Relaxed structures: HgZn6Te7

One point defect at a time was put into HgZn6Te7: Te vacancy (site 2 of 7); Te vacancy (site 5 of 7); Zn-on-Te antisite (site 6 of 7). The perfect cell has 28 atoms. Its lattice was held, and the atoms relaxed.

HgZn6Te7 (P1), relaxed in r2SCAN+D3(BJ)-ATM:
28
Lattice="-7.2057 2.1712 0.0042 -0.0001 8.6844 -0.0001 1.3177 -4.3421 -12.9916" pbc="T T T"
Te -1.313 0.001 -12.698
Te -1.313 4.343 -12.698
Zn -3.877 0 -12.103
Zn -3.877 4.342 -12.103
Te -4.407 2.171 -10.699
Te -4.407 6.514 -10.699
Hg 0.032 -0.001 -10.237
Hg 0.032 4.341 -10.237
Te -0.712 -2.172 -8.627
Te -0.712 2.171 -8.627
Zn -3.311 2.171 -8.297
Zn -3.312 6.514 -8.297
Te -3.986 0 -6.945
Te -3.986 4.343 -6.945
Zn 0.643 2.171 -6.383
Zn 0.643 6.513 -6.383
Te -0.023 0 -5.032
Te -0.023 4.342 -5.032
Zn -2.646 0 -4.665
Zn -2.646 4.342 -4.665
Te -3.3 2.171 -3.303
Te -3.3 6.514 -3.303
Zn -5.891 2.171 -2.752
Zn -5.891 6.513 -2.752
Te -6.542 4.342 -1.386
Te -6.542 8.684 -1.386
Zn -1.952 2.172 -1.036
Zn -1.952 6.514 -1.036

HgZn6Te7 (P1), relaxed in HSE06:
28
Lattice="-7.2614 2.1937 0.0026 0.0017 8.7803 0.0008 1.3238 -4.3911 -13.1012" pbc="T T T"
Te -1.325 -0.002 -12.784
Te -1.324 4.389 -12.784
Zn -3.916 -0.002 -12.202
Zn -3.916 4.388 -12.202
Te -4.464 2.193 -10.789
Te -4.464 6.583 -10.789
Hg 0.023 -0.002 -10.313
Hg 0.024 4.389 -10.313
Te -0.713 -2.196 -8.723
Te -0.712 2.194 -8.722
Zn -3.336 2.194 -8.374
Zn -3.335 6.584 -8.373
Te -4.008 -0.001 -7.005
Te -4.007 4.389 -7.005
Zn 0.65 2.194 -6.45
Zn 0.651 6.584 -6.45
Te -0.02 -0.001 -5.087
Te -0.019 4.39 -5.087
Zn -2.664 0 -4.698
Zn -2.663 4.39 -4.698
Te -3.321 2.195 -3.324
Te -3.321 6.585 -3.324
Zn -5.939 2.193 -2.782
Zn -5.938 6.584 -2.781
Te -6.593 4.389 -1.403
Te -6.592 8.779 -1.402
Zn -1.97 2.194 -1.029
Zn -1.969 6.584 -1.028

A neutral Te vacancy (site 2 of 7) in HgZn6Te7 (P1), 28-atom cell, relaxed in r2SCAN:
27
Lattice="-7.2416 2.182 0.0041 -0.0008 8.7254 -0.0004 1.3245 -4.3623 -13.0528" pbc="T T T"
Te -1.291 -0.074 -12.775
Te -1.277 4.354 -12.654
Zn -3.911 -0.127 -12.314
Zn -3.891 4.334 -12.178
Te -4.42 2.091 -10.836
Te -4.435 6.519 -10.74
Hg 0.044 -0.156 -10.292
Hg 0.024 4.561 -10.094
Te -0.728 2.168 -8.725
Zn -3.35 2.153 -8.381
Zn -3.225 6.598 -8.375
Te -0.61 -2.031 -8.325
Te -4.106 0.016 -7.001
Te -3.953 4.38 -7.014
Zn -6.464 4.946 -6.736
Zn -6.536 0.618 -5.614
Te -0.007 4.492 -5.015
Zn -2.635 4.322 -4.694
Zn -3.117 -0.055 -4.631
Zn -6.084 1.802 -3.443
Te -3.303 2.152 -3.32
Te -3.305 6.477 -3.251
Zn -5.967 6.384 -2.693
Te -6.553 4.065 -1.611
Te -6.536 8.655 -1.439
Zn -1.885 2.096 -1.048
Zn -1.887 6.529 -0.952

A neutral Te vacancy (site 2 of 7) in HgZn6Te7 (P1), 28-atom cell, relaxed in PBEsol:
27
Lattice="-7.1773 2.1633 0.0037 0.0027 8.6623 0.0013 1.3098 -4.3326 -12.9463" pbc="T T T"
Te -1.275 -0.077 -12.663
Te -1.26 4.324 -12.534
Zn -3.879 -0.133 -12.223
Zn -3.859 4.302 -12.082
Te -4.385 2.069 -10.76
Te -4.392 6.469 -10.649
Hg 0.045 -0.154 -10.194
Hg 0.035 4.508 -9.997
Te -0.726 2.139 -8.656
Zn -3.332 2.126 -8.318
Zn -3.188 6.543 -8.301
Te -0.588 -2.025 -8.236
Te -4.094 0.007 -6.952
Te -3.908 4.34 -6.959
Zn -6.406 4.894 -6.669
Zn -6.495 0.632 -5.59
Te -0.001 4.483 -4.981
Zn -2.606 4.288 -4.651
Zn -3.086 -0.054 -4.598
Zn -6.038 1.804 -3.419
Te -3.288 2.142 -3.284
Te -3.274 6.426 -3.216
Zn -5.911 6.335 -2.676
Te -6.492 4.019 -1.613
Te -6.47 8.599 -1.438
Zn -1.868 2.08 -1.036
Zn -1.866 6.485 -0.937

A neutral Te vacancy (site 2 of 7) in HgZn6Te7 (P1), 28-atom cell, relaxed in r2SCAN+D3(BJ)-ATM:
27
Lattice="-7.2057 2.1712 0.0042 -0.0001 8.6844 -0.0001 1.3177 -4.3421 -12.9916" pbc="T T T"
Te -1.283 -0.075 -12.717
Te -1.264 4.334 -12.583
Zn -3.893 -0.132 -12.264
Zn -3.871 4.315 -12.125
Te -4.398 2.076 -10.794
Te -4.41 6.486 -10.687
Hg 0.043 -0.159 -10.245
Hg 0.027 4.536 -10.03
Te -0.725 2.148 -8.676
Te -0.611 -2.017 -8.268
Zn -3.338 2.134 -8.346
Zn -3.219 6.563 -8.325
Te -4.098 0.014 -6.965
Te -3.933 4.348 -6.977
Zn -6.435 4.898 -6.683
Zn -6.531 0.64 -5.611
Te 0 4.48 -4.992
Zn -2.613 4.296 -4.667
Zn -3.07 -0.057 -4.616
Zn -6.075 1.818 -3.446
Te -3.293 2.139 -3.305
Te -3.277 6.446 -3.233
Zn -5.928 6.361 -2.681
Te -6.52 4.043 -1.616
Te -6.495 8.627 -1.44
Zn -1.877 2.083 -1.046
Zn -1.869 6.501 -0.944

A neutral Te vacancy (site 2 of 7) in HgZn6Te7 (P1), 28-atom cell, relaxed in HSE06:
27
Lattice="-7.2614 2.1937 0.0026 0.0017 8.7803 0.0008 1.3238 -4.3911 -13.1012" pbc="T T T"
Te -1.296 -0.073 -12.798
Te -1.288 4.38 -12.695
Zn -3.929 -0.125 -12.349
Zn -3.914 4.359 -12.218
Te -4.451 2.106 -10.869
Te -4.465 6.559 -10.78
Hg 0.042 -0.14 -10.317
Hg 0.018 4.57 -10.156
Te -0.722 2.188 -8.778
Te -0.598 -2.066 -8.404
Zn -3.357 2.165 -8.413
Zn -3.221 6.636 -8.418
Te -4.098 0.011 -7.029
Te -3.953 4.41 -7.045
Zn -6.476 4.976 -6.773
Zn -6.548 0.607 -5.649
Te -0.007 4.517 -5.042
Zn -2.643 4.348 -4.708
Zn -3.128 -0.054 -4.637
Zn -6.101 1.815 -3.439
Te -3.313 2.168 -3.324
Te -3.316 6.514 -3.259
Zn -5.989 6.42 -2.705
Te -6.573 4.094 -1.609
Te -6.558 8.703 -1.443
Zn -1.894 2.115 -1.036
Zn -1.899 6.566 -0.946

A neutral Te vacancy (site 5 of 7) in HgZn6Te7 (P1), 28-atom cell, relaxed in r2SCAN:
27
Lattice="-7.2416 2.182 0.0041 -0.0008 8.7254 -0.0004 1.3245 -4.3623 -13.0528" pbc="T T T"
Te -1.404 0.011 -12.762
Te -1.356 4.363 -12.712
Zn -3.952 4.337 -12.158
Zn -3.987 0.034 -12.133
Te -4.593 6.521 -10.758
Te -4.511 2.186 -10.694
Hg -0.063 -0.003 -10.303
Hg -0.199 4.19 -10.104
Zn -3.16 6.024 -8.664
Te -0.638 -2.18 -8.607
Te -1.029 2.015 -8.523
Zn -3.786 1.841 -8.06
Zn -5.68 0.642 -6.978
Te -4.079 4.342 -6.945
Zn 0.525 2.319 -6.367
Te 0.095 4.61 -5.212
Te 0.115 0.012 -5.116
Zn -2.49 4.44 -4.791
Zn -2.301 0.003 -4.196
Te -3.266 2.254 -3.344
Te -3.345 6.531 -3.329
Zn -6.023 6.559 -2.86
Zn -5.897 2.187 -2.772
Te -6.592 4.378 -1.414
Te -6.6 8.728 -1.409
Zn -1.973 2.189 -1.003
Zn -1.995 6.556 -1.023

A neutral Te vacancy (site 5 of 7) in HgZn6Te7 (P1), 28-atom cell, relaxed in PBEsol:
27
Lattice="-7.1773 2.1633 0.0037 0.0027 8.6623 0.0013 1.3098 -4.3326 -12.9463" pbc="T T T"
Te -1.384 0.02 -12.646
Te -1.341 4.335 -12.612
Zn -3.957 0.036 -12.034
Zn -3.916 4.284 -12.038
Te -4.58 6.464 -10.684
Te -4.451 2.146 -10.556
Hg -0.041 0.055 -10.201
Hg -0.217 4.173 -10.013
Te -0.647 -2.139 -8.554
Zn -3.138 5.942 -8.616
Te -1.065 2.009 -8.449
Zn -3.872 1.661 -7.892
Te -4.025 4.235 -6.915
Zn -5.742 0.407 -6.767
Zn 0.553 2.322 -6.377
Te 0.161 4.634 -5.225
Te 0.123 0.047 -5.088
Zn -2.443 4.453 -4.797
Zn -2.283 0.044 -4.181
Te -3.216 2.291 -3.329
Te -3.288 6.502 -3.317
Zn -5.932 6.539 -2.852
Zn -5.833 2.197 -2.757
Te -6.522 4.375 -1.418
Te -6.518 8.677 -1.402
Zn -1.951 2.187 -0.994
Zn -1.96 6.512 -1.017

A neutral Te vacancy (site 5 of 7) in HgZn6Te7 (P1), 28-atom cell, relaxed in r2SCAN+D3(BJ)-ATM:
27
Lattice="-7.2057 2.1712 0.0042 -0.0001 8.6844 -0.0001 1.3177 -4.3421 -12.9916" pbc="T T T"
Te -1.394 0.025 -12.705
Te -1.346 4.353 -12.659
Zn -3.972 0.04 -12.075
Zn -3.929 4.309 -12.08
Te -4.595 6.492 -10.71
Te -4.464 2.16 -10.602
Hg -0.036 0.058 -10.258
Hg -0.231 4.171 -10.04
Te -0.658 -2.139 -8.59
Zn -3.158 5.984 -8.633
Te -1.059 2.001 -8.467
Zn -3.873 1.669 -7.922
Te -4.042 4.266 -6.938
Zn -5.749 0.421 -6.812
Zn 0.557 2.317 -6.384
Te 0.154 4.627 -5.228
Te 0.122 0.037 -5.097
Zn -2.455 4.461 -4.812
Zn -2.292 0.041 -4.209
Te -3.229 2.286 -3.347
Te -3.303 6.524 -3.337
Zn -5.957 6.557 -2.855
Zn -5.854 2.2 -2.764
Te -6.55 4.385 -1.421
Te -6.548 8.702 -1.401
Zn -1.958 2.194 -1.003
Zn -1.973 6.536 -1.026

A neutral Te vacancy (site 5 of 7) in HgZn6Te7 (P1), 28-atom cell, relaxed in HSE06:
27
Lattice="-7.2614 2.1937 0.0026 0.0017 8.7803 0.0008 1.3238 -4.3911 -13.1012" pbc="T T T"
Te -1.408 0.006 -12.785
Te -1.361 4.382 -12.744
Zn -4.007 0.03 -12.177
Zn -3.974 4.351 -12.209
Te -4.613 6.55 -10.805
Te -4.553 2.193 -10.739
Hg -0.079 -0.006 -10.322
Hg -0.181 4.238 -10.153
Te -0.644 -2.2 -8.658
Zn -3.174 6.05 -8.699
Te -1.011 2.051 -8.59
Zn -3.776 1.867 -8.11
Zn -5.69 0.627 -7.001
Te -4.084 4.361 -6.965
Zn 0.524 2.333 -6.4
Te 0.1 4.636 -5.238
Te 0.105 0.016 -5.143
Zn -2.492 4.47 -4.8
Zn -2.313 0.006 -4.199
Te -3.275 2.272 -3.343
Te -3.347 6.571 -3.328
Zn -6.039 6.596 -2.875
Zn -5.921 2.203 -2.791
Te -6.613 4.403 -1.421
Te -6.617 8.781 -1.424
Zn -1.984 2.201 -0.987
Zn -1.999 6.588 -1.008

A neutral Zn-on-Te antisite (site 6 of 7) in HgZn6Te7 (P1), 28-atom cell, relaxed in r2SCAN:
28
Lattice="-7.2416 2.182 0.0041 -0.0008 8.7254 -0.0004 1.3245 -4.3623 -13.0528" pbc="T T T"
Te -1.269 4.051 -13.002
Te -1.294 -0.184 -12.697
Zn -3.893 -0.001 -12.199
Zn -3.794 4.319 -12.191
Te -4.428 2.182 -10.757
Te -4.428 6.511 -10.82
Hg 0.024 4.207 -10.432
Hg 0.048 -0.064 -10.194
Te -0.798 -2.313 -8.757
Te -0.778 2.152 -8.677
Zn -3.402 2.33 -8.289
Zn -3.433 6.467 -8.338
Te -4.111 0.038 -7.081
Te -3.99 4.42 -6.788
Zn 0.656 2.127 -6.47
Zn 0.543 6.563 -6.488
Te -0.183 -0.027 -5.058
Te -0.026 4.369 -5.099
Zn -2.887 0.165 -4.78
Zn -2.158 4.67 -3.529
Te -3.349 2.295 -3.299
Zn -3.31 6.918 -3.286
Zn -5.864 6.766 -2.924
Zn -5.973 2.295 -2.806
Te -6.526 4.51 -1.472
Te -6.497 8.802 -1.411
Zn -1.86 6.05 -1.333
Zn -1.965 2.015 -1.04

A neutral Zn-on-Te antisite (site 6 of 7) in HgZn6Te7 (P1), 28-atom cell, relaxed in PBEsol:
28
Lattice="-7.1773 2.1633 0.0037 0.0027 8.6623 0.0013 1.3098 -4.3326 -12.9463" pbc="T T T"
Te -1.264 4.001 -12.906
Te -1.288 -0.189 -12.601
Zn -3.861 -0.006 -12.076
Zn -3.767 4.28 -12.089
Te -4.387 6.451 -10.717
Te -4.381 2.167 -10.646
Hg 0.017 4.174 -10.363
Hg 0.044 -0.066 -10.127
Te -0.779 -2.305 -8.699
Te -0.745 2.132 -8.605
Zn -3.384 6.413 -8.257
Zn -3.344 2.325 -8.197
Te -4.059 0.037 -7.033
Te -3.902 4.399 -6.667
Zn -6.496 4.281 -6.404
Zn 0.556 6.508 -6.437
Te -0.031 4.334 -5.064
Te -0.162 -0.025 -5.028
Zn -2.824 0.182 -4.76
Zn -2.199 4.668 -3.558
Te -3.318 2.277 -3.281
Zn -3.336 6.924 -3.262
Zn -5.859 6.674 -2.867
Zn -5.918 2.26 -2.782
Te -6.478 4.454 -1.441
Zn -1.874 5.999 -1.358
Te -6.458 8.731 -1.393
Zn -1.954 1.989 -1.036

A neutral Zn-on-Te antisite (site 6 of 7) in HgZn6Te7 (P1), 28-atom cell, relaxed in r2SCAN+D3(BJ)-ATM:
28
Lattice="-7.2057 2.1712 0.0042 -0.0001 8.6844 -0.0001 1.3177 -4.3421 -12.9916" pbc="T T T"
Te -1.264 4.022 -12.956
Te -1.286 -0.188 -12.638
Zn -3.874 0.003 -12.138
Zn -3.774 4.301 -12.134
Te -4.406 6.481 -10.765
Te -4.393 2.177 -10.695
Hg 0.018 4.183 -10.398
Hg 0.056 -0.063 -10.149
Te -0.8 -2.307 -8.724
Te -0.762 2.141 -8.629
Zn -3.42 6.437 -8.291
Zn -3.373 2.328 -8.232
Te -4.098 0.041 -7.052
Te -3.953 4.407 -6.719
Zn 0.532 6.531 -6.462
Zn -6.545 4.281 -6.421
Te -0.027 4.344 -5.079
Te -0.196 -0.034 -5.027
Zn -2.889 0.158 -4.756
Zn -2.167 4.643 -3.547
Te -3.34 2.28 -3.284
Zn -3.29 6.881 -3.268
Zn -5.815 6.752 -2.923
Zn -5.952 2.288 -2.786
Te -6.489 4.503 -1.466
Te -6.47 8.763 -1.4
Zn -1.853 6.008 -1.34
Zn -1.947 2.002 -1.04
